Relaxed structures: Cd2SeTe

In Cd2SeTe at 1.5 GPa, every Cd atom was replaced by Sn or Pb. Each began in the structure of Cd2SeTe, and the atoms and the lattice relaxed at 1.5 GPa within its symmetry.

Cd2SeTe (P4/mmm), at 1.5 GPa, relaxed in PBEsol (Quantum ESPRESSO):
{"group": "P4/mmm", "cell": {"a": 4.075, "c": 5.787}, "sites": [["Cd", "1a", 0, 0, 0], ["Cd", "1d", 0.5, 0.5, 0.5], ["Se", "1b", 0, 0, 0.5], ["Te", "1c", 0.5, 0.5, 0]]}
